Tetragonal TiRuCu from first principles

TiRuCu was built from TaRuCu (I4mm) by replacing Ta by Ti.

Method
We optimised the atoms and lattice with plane-wave r2SCAN in our DFT code, keeping the symmetry. For comparison we relaxed it with PBEsol (our DFT code).

Computing times, on virtual CPUs of a shared AMD EPYC server
Method | k-points | One run
r2SCAN (our DFT code) | 13×13×13 | 40 s on 1 CPU
PBEsol (our DFT code) | 13×13×13 | 31 s on 1 CPU
r2SCAN-L (VASP) | 13×13×13 | not given
r2SCAN+SOC (our DFT code) | 13×13×13 | 92 s on 1 CPU
HSE06 (our DFT code) | 11×11×11 | 37 s on 6 CPUs
RPA@r2SCAN (VASP) | n/a | not given
One run is the wall time to compute the 3-atom cell from scratch, at fixed geometry with those k-points, plus any analysis of its bands, orbitals and charges, which differs between methods. The RPA's time for a cell covers about twenty starts of its program, on the primitive cell and several k-meshes, which count as one run.

The plasma energy is the unscreened one, from the bands' slopes on the Fermi surface, which was sampled on a fine grid of its own, and not on the k-mesh. It is not the plasmon's energy, which is shifted by transitions between bands. Among metals that have been measured, Drude fits to optical data mostly come within 10% of such values for simple and noble metals. They are up to about 40% lower for transition metals and their compounds, and lower still for strongly correlated ones. The mean over directions is a root mean square, and can be far from the value in any one direction: here the values in the basal plane and along c differ by a factor of up to 1.5. The product ρλ of resistivity and mean free path follows from the Fermi surface alone, which was sampled on a fine grid of its own, and not on the k-mesh. It assumes one mean free path λ for all electrons, and gives neither ρ nor λ by itself. The smaller it is, the less resistivity a thin film's or wire's surfaces add. As a guide to real films it is rough: among metals that have been measured, fits to resistivity against thickness match it for some, and are larger for most, at times tenfold. The mean over directions is a harmonic one, and can be far from the value in any one direction: here the values in the basal plane and along c differ by a factor of up to 1.7.

Structure
The crystal is tetragonal (I4mm). Its primitive cell in POSCAR format:
TiRuCu
1.0
0 -3.1174 0
-3.1174 0 0
1.5587 -1.5587 -4.2461
Cu Ru Ti
1 1 1
Direct
0.6696 0.3304 0.6609
0.343 0.657 0.3141
0.997 0.003 0.0061

Properties
Property | Method and value
Formation energy (eV/atom) | r2SCAN gives −0.287, PBEsol gives −0.243
Volume per atom (Å³) | r2SCAN gives 13.75, PBEsol gives 13.52
Drude plasma energy (mean over directions), in eV | r2SCAN gives 3.91, PBEsol gives 3.87
Resistivity times mean free path, ρλ (mean over directions), in 10⁻¹⁶ Ω m² | r2SCAN gives 10.6, PBEsol gives 10.2

It has no band gap in r2SCAN, and the states at the Fermi level are mainly Ti d and Ru d. It has none in HSE06 either.

Stability
At 0 K, PBEsol in the program GPAW finds no imaginary vibration at the zone centre. The RPA's numerical error is about 5 meV per atom in a crystal with a clear gap and 15 in one without, or at times three times that, so it doesn't resolve smaller differences. In RPA@r2SCAN (VASP), at the r2SCAN geometry, this crystal's formation energy from the elements is −0.235 eV/atom.